Relaxed structures: Hf3TiSe4Te4

In Hf3TiSe4Te4, one Se atom in 12 (site 3 of 4) was replaced by P, As or Bi. All runs used one cell of 36 atoms, in which the atoms and the lattice relaxed.

P substituting for Se (site 3 of 4) in Hf3TiSe4Te4 (P3m1), 1 in 12, relaxed in r2SCAN+D3(BJ):
{"group": "P31m", "cell": {"a": 6.567, "c": 25.879}, "sites": [["Hf", "3c", 0, 0.3221, 0.4892], ["Hf", "3c", 0, 0.3333, 0.0039], ["Hf", "3c", 0, 0.3334, 0.2577], ["P", "1a", 0, 0, 0.4375], ["Se", "1a", 0, 0, 0.1978], ["Se", "1a", 0, 0, 0.6859], ["Se", "2b", "1/3", "2/3", 0.1978], ["Se", "2b", "1/3", "2/3", 0.4337], ["Se", "2b", "1/3", "2/3", 0.6861], ["Se", "3c", 0, 0.6672, 0.3168], ["Te", "1a", 0, 0, 0.9334], ["Te", "2b", "1/3", "2/3", 0.9334], ["Te", "3c", 0, 0.662, 0.5636], ["Te", "3c", 0, 0.6667, 0.0745], ["Te", "3c", 0, 0.6667, 0.8052], ["Ti", "3c", 0, 0.3333, 0.7369]]}

P substituting for Se (site 3 of 4) in Hf3TiSe4Te4 (P3m1), 1 in 12, relaxed in rVV10:
{"group": "P31m", "cell": {"a": 6.641, "c": 25.949}, "sites": [["Hf", "3c", 0, 0.3213, 0.4887], ["Hf", "3c", 0, 0.3333, 0.0042], ["Hf", "3c", 0, 0.3335, 0.2577], ["P", "1a", 0, 0, 0.4364], ["Se", "1a", 0, 0, 0.1968], ["Se", "1a", 0, 0, 0.6849], ["Se", "2b", "1/3", "2/3", 0.1967], ["Se", "2b", "1/3", "2/3", 0.4325], ["Se", "2b", "1/3", "2/3", 0.6852], ["Se", "3c", 0, 0.6673, 0.3179], ["Te", "1a", 0, 0, 0.9325], ["Te", "2b", "1/3", "2/3", 0.9325], ["Te", "3c", 0, 0.6619, 0.5644], ["Te", "3c", 0, "2/3", 0.0759], ["Te", "3c", 0, 0.6667, 0.8063], ["Ti", "3c", 0, 0.3332, 0.7368]]}

As substituting for Se (site 3 of 4) in Hf3TiSe4Te4 (P3m1), 1 in 12, relaxed in r2SCAN+D3(BJ):
{"group": "P31m", "cell": {"a": 6.574, "c": 25.902}, "sites": [["As", "1a", 0, 0, 0.5663], ["Hf", "3c", 0, 0.3261, 0.5098], ["Hf", "3c", 0, 0.3333, 0.9962], ["Hf", "3c", 0, 0.3334, 0.7428], ["Se", "1a", 0, 0, 0.3137], ["Se", "1a", 0, 0, 0.8025], ["Se", "2b", "1/3", "2/3", 0.3135], ["Se", "2b", "1/3", "2/3", 0.5657], ["Se", "2b", "1/3", "2/3", 0.8025], ["Se", "3c", 0, 0.6671, 0.6837], ["Te", "1a", 0, 0, 0.0666], ["Te", "2b", "1/3", "2/3", 0.0666], ["Te", "3c", 0, 0.6636, 0.4358], ["Te", "3c", 0, 0.6667, 0.9258], ["Te", "3c", 0, 0.6667, 0.1946], ["Ti", "3c", 0, 0.3333, 0.2628]]}

As substituting for Se (site 3 of 4) in Hf3TiSe4Te4 (P3m1), 1 in 12, relaxed in rVV10:
{"group": "P31m", "cell": {"a": 6.647, "c": 25.971}, "sites": [["As", "1a", 0, 0, 0.4321], ["Hf", "3c", 0, 0.3258, 0.4899], ["Hf", "3c", 0, 0.3333, 0.004], ["Hf", "3c", 0, 0.3335, 0.2572], ["Se", "1a", 0, 0, 0.1964], ["Se", "1a", 0, 0, 0.6854], ["Se", "2b", "1/3", "2/3", 0.1964], ["Se", "2b", "1/3", "2/3", 0.4331], ["Se", "2b", "1/3", "2/3", 0.6856], ["Se", "3c", 0, 0.6672, 0.3173], ["Te", "1a", 0, 0, 0.9325], ["Te", "2b", "1/3", "2/3", 0.9325], ["Te", "3c", 0, 0.6635, 0.5651], ["Te", "3c", 0, 0.6667, 0.0757], ["Te", "3c", 0, 0.6667, 0.8065], ["Ti", "3c", 0, 0.3333, 0.7371]]}

Bi substituting for Se (site 3 of 4) in Hf3TiSe4Te4 (P3m1), 1 in 12, relaxed in r2SCAN+D3(BJ):
{"group": "P31m", "cell": {"a": 6.588, "c": 26.129}, "sites": [["Bi", "1a", 0, 0, 0.4236], ["Hf", "3c", 0, 0.6633, 0.4962], ["Hf", "3c", 0, 0.6666, 0.2536], ["Hf", "3c", 0, 0.6667, 0.0025], ["Se", "1a", 0, 0, 0.1947], ["Se", "1a", 0, 0, 0.6886], ["Se", "2b", "1/3", "2/3", 0.1947], ["Se", "2b", "1/3", "2/3", 0.4386], ["Se", "2b", "1/3", "2/3", 0.6886], ["Se", "3c", 0, 0.3334, 0.3123], ["Te", "1a", 0, 0, 0.9329], ["Te", "2b", "1/3", "2/3", 0.9329], ["Te", "3c", 0, 0.3322, 0.5679], ["Te", "3c", 0, "1/3", 0.8064], ["Te", "3c", 0, 0.3333, 0.0722], ["Ti", "3c", 0, 0.6666, 0.739]]}

Bi substituting for Se (site 3 of 4) in Hf3TiSe4Te4 (P3m1), 1 in 12, relaxed in rVV10:
{"group": "P31m", "cell": {"a": 6.657, "c": 26.197}, "sites": [["Bi", "1a", 0, 0, 0.5782], ["Hf", "3c", 0, 0.3333, 0.9971], ["Hf", "3c", 0, 0.3333, 0.7465], ["Hf", "3c", 0, 0.3376, 0.504], ["Se", "1a", 0, 0, 0.3124], ["Se", "1a", 0, 0, 0.8065], ["Se", "2b", "1/3", "2/3", 0.3124], ["Se", "2b", "1/3", "2/3", 0.5629], ["Se", "2b", "1/3", "2/3", 0.8065], ["Se", "3c", 0, 0.6667, 0.6866], ["Te", "1a", 0, 0, 0.0679], ["Te", "2b", "1/3", "2/3", 0.0679], ["Te", "3c", 0, 0.6667, 0.9262], ["Te", "3c", 0, 0.6667, 0.1925], ["Te", "3c", 0, 0.668, 0.4312], ["Ti", "3c", 0, 0.3334, 0.2611]]}

Bi substituting for Se (site 3 of 4) in Hf3TiSe4Te4 (P3m1), 1 in 12, relaxed in r2SCAN+D3(BJ)-ATM:
{"group": "P31m", "cell": {"a": 6.599, "c": 26.308}, "sites": [["Bi", "1a", 0, 0, 0.5759], ["Hf", "3c", 0, 0.3333, 0.9975], ["Hf", "3c", 0, 0.3334, 0.7464], ["Hf", "3c", 0, 0.3366, 0.5037], ["Se", "1a", 0, 0, 0.311], ["Se", "1a", 0, 0, 0.8049], ["Se", "2b", "1/3", "2/3", 0.311], ["Se", "2b", "1/3", "2/3", 0.5608], ["Se", "2b", "1/3", "2/3", 0.8049], ["Se", "3c", 0, 0.6667, 0.6882], ["Te", "1a", 0, 0, 0.0666], ["Te", "2b", "1/3", "2/3", 0.0666], ["Te", "3c", 0, 0.6667, 0.9283], ["Te", "3c", 0, 0.6667, 0.1941], ["Te", "3c", 0, 0.6678, 0.4325], ["Ti", "3c", 0, 0.3334, 0.261]]}
